Computed properties of Sn2PbGeSe2Te2 (Pm)

This crystal was derived from SnGeSeTe (P21/m; itself made from GeTe by substitution) by replacing 50% of the Ge by Pb in an ordered pattern.

r2SCAN+rVV10: meta-GGA DFT (our DFT code), gave the structure
HSE06: hybrid DFT (PySCF), at the r2SCAN+rVV10 geometry
rVV10: plane-wave DFT (our DFT code), relaxed for itself

Computing times, on virtual CPUs of a shared AMD EPYC server
Method | k-points | One run
r2SCAN+rVV10 (our DFT code) | 5×6×2 | 68 s on 1 CPU
r2SCAN+rVV10 (VASP) | 5×6×2 | not given
rVV10 (our DFT code) | 5×6×2 | 52 s on 1 CPU
r2SCAN (VASP) | 5×6×2 | not given
TM (VASP) | 5×6×2 | not given
HSE06 (PySCF) | 3×3×1 | not given
B3LYP (our DFT code) | 3×3×1 | 53 s on 1 CPU
One run is the wall time to compute the 8-atom cell from scratch, at fixed geometry with those k-points, plus any analysis of its bands, orbitals and charges, which differs between methods.

The HSE06 k-mesh misses a band edge, which was reached by a step of 0.28 eV along the r2SCAN+rVV10 bands. Spin-orbit coupling is left out of the properties listed below, though the crystal holds Pb and Te.

The crystal is monoclinic (Pm). Its primitive cell in POSCAR format:
Sn2PbGeSe2Te2
1.0
0 -0.0439 4.673
4.2471 0 0
0 11.7897 0.0415
Pb Ge Se Sn Te
1 1 2 2 2
Direct
0.1126 0.75 0.1029
0.8551 0.25 0.8826
0.5193 0.75 0.8612
0.5252 0.25 0.1383
0.4189 0.75 0.628
0.5711 0.25 0.3671
0.0119 0.75 0.3615
0.9858 0.25 0.6585

Ge has 2 Se at 2.65 and 1 Te at 2.72 Å.

Property | r2SCAN+rVV10 | HSE06 | rVV10
Band gap (eV) | 0.41 | 0.63 | 0.37
Formation energy (eV/atom) | −0.322 | n/a | −0.312
Volume per atom (Å³) | 29.25 | n/a | 31.02
Bulk modulus (GPa) | n/a | n/a | 26
Harmonic-mean electron mass (m_e) | n/a | n/a | 0.313
Harmonic-mean hole mass (m_e) | 0.38 | n/a | 0.33

In r2SCAN+rVV10 the gap is indirect; the valence edge is mainly Te p and Sn s. The hybrid B3LYP in our DFT code disagrees on the band gap, giving 0.89 eV.

The polar vibrations of monochalcogenides of Ge, Sn or Pb are sensitive to the pseudopotential, the basis and, with a narrow gap or none, the k-mesh. Under one functional, two programs can differ on them by tens of cm⁻¹, and even on whether the cell is stable, so a difference between methods needn't come from the functional. At 0 K, r2SCAN+rVV10 finds no imaginary vibration at the zone centre.